Relaxed structures: Zr4GaAl

One point defect at a time was put into Zr4GaAl: Al vacancy; Zr-on-Al antisite; Ga vacancy. The perfect cell has 24 atoms. Its lattice was held, and the atoms relaxed.

Zr4GaAl (P4/mcc), relaxed in r2SCAN:
{"group": "P4/mcc", "cell": {"a": 6.767, "c": 5.423}, "sites": [["Al", "2c", 0.5, 0.5, 0.25], ["Ga", "2a", 0, 0, 0.25], ["Zr", "8m", 0.1503, 0.3452, 0]]}

Zr4GaAl (P4/mcc), relaxed in PBEsol:
{"group": "P4/mcc", "cell": {"a": 6.697, "c": 5.365}, "sites": [["Al", "2c", 0.5, 0.5, 0.25], ["Ga", "2a", 0, 0, 0.25], ["Zr", "8m", 0.1494, 0.3453, 0]]}

Zr4GaAl (P4/mcc), relaxed in r2SCAN+SOC:
{"group": "P4/mcc", "cell": {"a": 6.766, "c": 5.423}, "sites": [["Al", "2c", 0.5, 0.5, 0.25], ["Ga", "2a", 0, 0, 0.25], ["Zr", "8m", 0.1504, 0.3451, 0]]}

A neutral Al vacancy in Zr4GaAl (P4/mcc), 24-atom cell, relaxed in r2SCAN:
{"group": "I422", "cell": {"a": 9.569, "c": 10.847}, "sites": [["Al", "2b", 0, 0, 0.5], ["Al", "4e", 0, 0, 0.255], ["Ga", "4c", 0, 0.5, 0], ["Ga", "4d", 0, 0.5, 0.25], ["Zr", "16k", 0.0947, 0.2512, 0.8743], ["Zr", "16k", 0.099, 0.2527, 0.3735]]}

A neutral Al vacancy in Zr4GaAl (P4/mcc), 24-atom cell, relaxed in PBEsol:
{"group": "I422", "cell": {"a": 9.471, "c": 10.731}, "sites": [["Al", "2b", 0, 0, 0.5], ["Al", "4e", 0, 0, 0.2534], ["Ga", "4c", 0, 0.5, 0], ["Ga", "4d", 0, 0.5, 0.25], ["Zr", "16k", 0.0951, 0.2511, 0.875], ["Zr", "16k", 0.0993, 0.2529, 0.3733]]}

A neutral Al vacancy in Zr4GaAl (P4/mcc), 24-atom cell, relaxed in r2SCAN+SOC:
{"group": "I422", "cell": {"a": 9.569, "c": 10.846}, "sites": [["Al", "2b", 0, 0, 0.5], ["Al", "4e", 0, 0, 0.2549], ["Ga", "4c", 0, 0.5, 0], ["Ga", "4d", 0, 0.5, 0.25], ["Zr", "16k", 0.0947, 0.2512, 0.8743], ["Zr", "16k", 0.099, 0.2528, 0.3735]]}

A neutral Zr-on-Al antisite in Zr4GaAl (P4/mcc), 24-atom cell, relaxed in r2SCAN:
{"group": "I422", "cell": {"a": 9.569, "c": 10.847}, "sites": [["Al", "2b", 0, 0, 0.5], ["Al", "4e", 0, 0, 0.2569], ["Ga", "4c", 0, 0.5, 0], ["Ga", "4d", 0, 0.5, 0.25], ["Zr", "2a", 0, 0, 0], ["Zr", "16k", 0.0952, 0.2529, 0.3748], ["Zr", "16k", 0.0975, 0.2561, 0.8714]]}

A neutral Zr-on-Al antisite in Zr4GaAl (P4/mcc), 24-atom cell, relaxed in PBEsol:
{"group": "I422", "cell": {"a": 9.471, "c": 10.731}, "sites": [["Al", "2b", 0, 0, 0.5], ["Al", "4e", 0, 0, 0.2566], ["Ga", "4c", 0, 0.5, 0], ["Ga", "4d", 0, 0.5, 0.25], ["Zr", "2a", 0, 0, 0], ["Zr", "16k", 0.0955, 0.2533, 0.3748], ["Zr", "16k", 0.0975, 0.2557, 0.8713]]}

A neutral Zr-on-Al antisite in Zr4GaAl (P4/mcc), 24-atom cell, relaxed in r2SCAN+SOC:
{"group": "I422", "cell": {"a": 9.569, "c": 10.846}, "sites": [["Al", "2b", 0, 0, 0.5], ["Al", "4e", 0, 0, 0.2569], ["Ga", "4c", 0, 0.5, 0], ["Ga", "4d", 0, 0.5, 0.25], ["Zr", "2a", 0, 0, 0], ["Zr", "16k", 0.0951, 0.2529, 0.3748], ["Zr", "16k", 0.0975, 0.2561, 0.8715]]}

A neutral Ga vacancy in Zr4GaAl (P4/mcc), 24-atom cell, relaxed in r2SCAN:
{"group": "I422", "cell": {"a": 9.569, "c": 10.847}, "sites": [["Al", "4c", 0, 0.5, 0], ["Al", "4d", 0, 0.5, 0.25], ["Ga", "2a", 0, 0, 0], ["Ga", "4e", 0, 0, 0.2449], ["Zr", "16k", 0.0943, 0.2467, 0.6267], ["Zr", "16k", 0.0996, 0.2487, 0.1261]]}

A neutral Ga vacancy in Zr4GaAl (P4/mcc), 24-atom cell, relaxed in PBEsol:
{"group": "I422", "cell": {"a": 9.471, "c": 10.731}, "sites": [["Al", "4c", 0, 0.5, 0], ["Al", "4d", 0, 0.5, 0.25], ["Ga", "2a", 0, 0, 0], ["Ga", "4e", 0, 0, 0.2453], ["Zr", "16k", 0.0945, 0.2455, 0.626], ["Zr", "16k", 0.1001, 0.2482, 0.1262]]}

A neutral Ga vacancy in Zr4GaAl (P4/mcc), 24-atom cell, relaxed in r2SCAN+SOC:
{"group": "I422", "cell": {"a": 9.569, "c": 10.846}, "sites": [["Al", "4c", 0, 0.5, 0], ["Al", "4d", 0, 0.5, 0.25], ["Ga", "2a", 0, 0, 0], ["Ga", "4e", 0, 0, 0.245], ["Zr", "16k", 0.0943, 0.2466, 0.6268], ["Zr", "16k", 0.0996, 0.2487, 0.1261]]}
